ZrIrAuIn (F-43m)

ZrIrAuIn was built from ZrIrCuIn (F-43m) by replacing Cu by Au.

How was it computed?
The geometry is from r2SCAN (our DFT code, 500 eV cutoff) under symmetry constraints. Values from the hybrid HSE06 (our DFT code), PBEsol (our DFT code) and the machine-learned potential MACE-MPA-0 follow a separate relaxation.

Computing times, on virtual CPUs of a shared Intel Xeon server
Method | k-points | One run
r2SCAN (our DFT code) | 9×9×9 | 50 s on 1 CPU
r2SCAN (VASP) | 9×9×9 | not given
PBEsol (our DFT code) | 9×9×9 | 23 s on 1 CPU
TM (VASP) | 9×9×9 | not given
SCAN (VASP) | 9×9×9 | not given
HSE06 (our DFT code) | 7×7×7 | 95 s on 2 CPUs
MACE-MPA-0 | n/a | 1 s on 1 CPU
One run is the wall time to compute the 4-atom cell from scratch, at fixed geometry with those k-points, plus any analysis of its bands, orbitals and charges, which differs between methods.

A machine-learned potential finds that this structure, once disturbed, distorts and gains at least 26 meV per atom. The Fermi velocity is from interpolated bands, which at times puts it 10 to 20% too low. HSE06 tends to make a metal's bands too wide and its moments too large, so a GGA is often nearer to measurement. The density of states is a broadened average over interpolated bands, and can be 20% or more from the value at the Fermi level itself.

Where are the atoms?
The crystal is cubic (F-43m). Its primitive cell in POSCAR format:
ZrIrAuIn
1.0
0 3.3223 3.3223
3.3223 0 3.3223
3.3223 3.3223 0
Au Zr In Ir
1 1 1 1
Direct
0.25 0.25 0.25
0 0 0
0.5 0.5 0.5
0.75 0.75 0.75

What is known of its stability?
At 0 K, r2SCAN finds no imaginary vibration at the zone centre, though PBEsol finds almost no stiffness against one strain.

What does the calculation predict?
Property | r2SCAN | HSE06 | PBEsol | MACE-MPA-0
Formation energy (eV/atom) | −0.518 | −0.531 | −0.454 | −0.434
Volume per atom (Å³) | 18.34 | 18.23 | 17.98 | 18.65
Bulk modulus (GPa) | n/a | 170 | n/a | n/a
Density of states at E_F (states/eV per atom) | 0.59 | 0.50 | 0.62 | n/a
Highest phonon at Γ (cm⁻¹) | 164 | 169 | 164 | 144
Mean Fermi velocity (10⁵ m/s) | 5.1 | 5.9 | 4.7 | n/a

It has no band gap in r2SCAN, and the states at the Fermi level are mainly Zr d and Ir d. It has none in HSE06 either.